Relaxed structures: SiO2

Films of SiO2 with (100) faces were cut to different thicknesses. Each has the bulk's composition, and bare surfaces. The in-plane lattice was held at the bulk's, and all atoms relaxed.

The (100) surface of SiO2 (P41212), 5.0 Å film, relaxed in r2SCAN (VASP):
12
Lattice="4.9903 0 0 0 6.9318 0 0 0 17.0566" pbc="T T F"
O 3.598 0.285 7.51
O 0.546 2.212 7.469
O 3.041 2.987 7.469
O 1.103 4.914 7.51
Si 4.048 1.816 7.929
Si 1.552 3.383 7.929
Si 0.943 5.282 9.128
Si 3.438 6.849 9.128
O 3.888 1.448 9.547
O 1.392 3.751 9.547
O 4.445 5.678 9.588
O 1.95 6.453 9.588

The (100) surface of SiO2 (P41212), 7.6 Å film, relaxed in r2SCAN (VASP):
18
Lattice="4.9903 0 0 0 6.9318 0 0 0 19.581" pbc="T T F"
O 0.605 2.15 7.52
O 3.101 3.049 7.52
Si 4.173 2.094 8.274
Si 1.678 3.105 8.274
O 3.549 0.619 8.425
O 1.054 4.58 8.425
O 1.955 2.557 9.79
O 4.45 2.642 9.79
Si 0.572 5.317 9.79
O 3.949 5.45 9.79
O 1.454 6.681 9.79
Si 3.067 6.814 9.79
O 3.549 0.619 11.156
O 1.054 4.58 11.156
Si 4.173 2.094 11.307
Si 1.678 3.105 11.307
O 0.605 2.15 12.061
O 3.101 3.049 12.061

The (100) surface of SiO2 (P41212), 10.1 Å film, relaxed in r2SCAN (VASP):
24
Lattice="4.9903 0 0 0 6.9318 0 0 0 22.1053" pbc="T T F"
O 3.451 0.22 6.706
O 0.362 2.217 7.022
O 2.94 2.91 7.255
Si 3.881 1.499 7.413
Si 1.438 3.249 7.439
O 1.052 4.621 8.09
O 3.969 1.41 9.079
Si 1.027 5.325 9.577
O 2.03 6.573 9.658
O 4.522 5.818 9.87
Si 3.528 0.157 9.99
O 1.454 4.125 10.568
O 3.537 0.659 11.537
Si 1.462 3.623 12.115
O 0.468 2.352 12.236
O 2.961 3.107 12.447
Si 3.963 1.859 12.528
O 1.021 4.875 13.027
O 3.939 1.155 14.015
Si 1.109 4.965 14.692
Si 3.553 6.715 14.666
O 2.05 6.376 14.851
O 4.629 5.683 15.084
O 1.54 3.686 15.399
